Relaxed structures: Ga3Al2P5

Films of Ga3Al2P5 with (100) faces were cut to different thicknesses. Each has the bulk's composition, and bare surfaces. Indices refer to the conventional cell of the ordered crystal (Imm2). On the cubic axes of the simpler crystal in which Al and Ga aren't told apart, (100) is of the type {110}. The in-plane lattice was held at the bulk's, and all atoms relaxed.

The (100) surface of Ga3Al2P5 (Imm2), 3.9 Å film, relaxed in HSE06:
20
Lattice="5.466 0 0 0 19.3427 0 0 0 14.9293" pbc="T T F"
P 1.575 1.932 6.319
P 1.579 5.797 6.314
P 1.582 9.671 6.315
P 1.579 13.546 6.314
P 1.575 17.411 6.319
Ga 2.52 0 7.205
Ga 2.528 3.864 7.193
Al 2.516 7.734 7.19
Al 2.516 11.608 7.19
Ga 2.528 15.479 7.193
Al 5.249 1.937 7.739
Ga 5.26 5.807 7.737
Ga 5.253 9.671 7.724
Ga 5.26 13.535 7.737
Al 5.249 17.406 7.739
P 4.315 0 8.614
P 4.312 3.874 8.615
P 4.308 7.74 8.61
P 4.308 11.603 8.61
P 4.312 15.469 8.615

The (100) surface of Ga3Al2P5 (Imm2), 3.9 Å film, relaxed in PBEsol:
20
Lattice="5.4475 0 0 0 19.2803 0 0 0 14.9293" pbc="T T F"
P 1.583 1.924 6.303
P 1.575 5.772 6.305
P 1.577 9.64 6.302
P 1.575 13.508 6.305
P 1.583 17.356 6.303
Ga 2.508 0 7.219
Ga 2.514 3.85 7.206
Al 2.5 7.708 7.211
Al 2.5 11.573 7.211
Ga 2.514 15.431 7.206
Al 5.224 1.933 7.718
Ga 5.238 5.791 7.723
Ga 5.231 9.64 7.71
Ga 5.238 13.49 7.723
Al 5.224 17.348 7.718
P 4.301 0 8.627
P 4.299 3.868 8.624
P 4.306 7.716 8.626
P 4.306 11.564 8.626
P 4.299 15.412 8.624

The (100) surface of Ga3Al2P5 (Imm2), 3.9 Å film, relaxed in r2SCAN:
20
Lattice="5.4593 0 0 0 19.3196 0 0 0 14.9293" pbc="T T F"
P 1.577 1.928 6.327
P 1.575 5.784 6.32
P 1.578 9.66 6.316
P 1.575 13.536 6.32
P 1.577 17.392 6.327
Ga 2.518 0 7.21
Ga 2.524 3.857 7.195
Al 2.512 7.723 7.187
Al 2.512 11.597 7.187
Ga 2.524 15.462 7.195
Al 5.242 1.937 7.743
Ga 5.254 5.802 7.735
Ga 5.247 9.66 7.72
Ga 5.254 13.517 7.735
Al 5.242 17.383 7.743
P 4.307 0 8.613
P 4.305 3.876 8.609
P 4.307 7.732 8.602
P 4.307 11.588 8.602
P 4.305 15.443 8.609

The (100) surface of Ga3Al2P5 (Imm2), 5.8 Å film, relaxed in HSE06:
30
Lattice="5.466 0 0 0 19.3427 0 0 0 16.8587" pbc="T T F"
P 1.367 1.935 6.316
P 1.365 5.803 6.301
P 1.37 9.671 6.306
P 1.365 13.539 6.301
P 1.367 17.407 6.316
Ga 2.534 3.873 6.842
Al 2.531 7.737 6.836
Al 2.531 11.605 6.836
Ga 2.534 15.47 6.842
Ga 2.531 0 6.855
P 4.294 0 8.429
Al 0.218 1.939 8.429
P 4.287 3.874 8.429
Ga 0.217 5.811 8.429
P 4.271 7.741 8.429
Ga 0.22 9.671 8.429
P 4.271 11.602 8.429
Ga 0.217 13.532 8.429
P 4.287 15.469 8.429
Al 0.218 17.404 8.429
Ga 2.531 0 10.004
Ga 2.534 3.873 10.016
Al 2.531 7.737 10.023
Al 2.531 11.605 10.023
Ga 2.534 15.47 10.016
P 1.367 1.935 10.543
P 1.367 17.407 10.543
P 1.365 5.803 10.558
P 1.37 9.671 10.553
P 1.365 13.539 10.558

The (100) surface of Ga3Al2P5 (Imm2), 5.8 Å film, relaxed in PBEsol:
30
Lattice="5.4475 0 0 0 19.2803 0 0 0 16.8587" pbc="T T F"
P 1.36 1.928 6.304
P 1.346 5.775 6.293
P 1.349 9.64 6.298
P 1.346 13.506 6.293
P 1.36 17.352 6.304
Al 2.517 7.708 6.849
Al 2.517 11.572 6.849
Ga 2.516 0 6.875
Ga 2.521 3.858 6.86
Ga 2.521 15.423 6.86
P 4.289 0 8.429
Al 0.237 1.935 8.429
P 4.281 3.867 8.429
Ga 0.235 5.792 8.429
P 4.273 7.717 8.429
Ga 0.24 9.64 8.429
P 4.273 11.563 8.429
Ga 0.235 13.488 8.429
P 4.281 15.413 8.429
Al 0.237 17.346 8.429
Ga 2.516 0 9.984
Ga 2.521 3.858 9.999
Al 2.517 7.708 10.009
Al 2.517 11.572 10.009
Ga 2.521 15.423 9.999
P 1.36 1.928 10.555
P 1.346 5.775 10.566
P 1.349 9.64 10.561
P 1.346 13.506 10.566
P 1.36 17.352 10.555

The (100) surface of Ga3Al2P5 (Imm2), 5.8 Å film, relaxed in r2SCAN:
30
Lattice="5.4593 0 0 0 19.3196 0 0 0 16.8587" pbc="T T F"
P 1.371 1.931 6.316
P 1.361 5.789 6.303
P 1.367 9.66 6.309
P 1.361 13.531 6.303
P 1.371 17.388 6.316
Ga 2.53 3.866 6.845
Al 2.529 7.724 6.83
Al 2.529 11.595 6.83
Ga 2.53 15.454 6.845
Ga 2.527 0 6.859
P 4.288 0 8.429
Al 0.217 1.938 8.429
P 4.279 3.873 8.429
Ga 0.216 5.803 8.429
P 4.266 7.731 8.429
Ga 0.219 9.66 8.429
P 4.266 11.588 8.429
Ga 0.216 13.516 8.429
P 4.279 15.447 8.429
Al 0.217 17.382 8.429
Ga 2.527 0 10
Ga 2.53 3.866 10.013
Al 2.529 7.724 10.029
Al 2.529 11.595 10.029
Ga 2.53 15.454 10.013
P 1.371 1.931 10.543
P 1.367 9.66 10.55
P 1.371 17.388 10.543
P 1.361 5.789 10.556
P 1.361 13.531 10.556
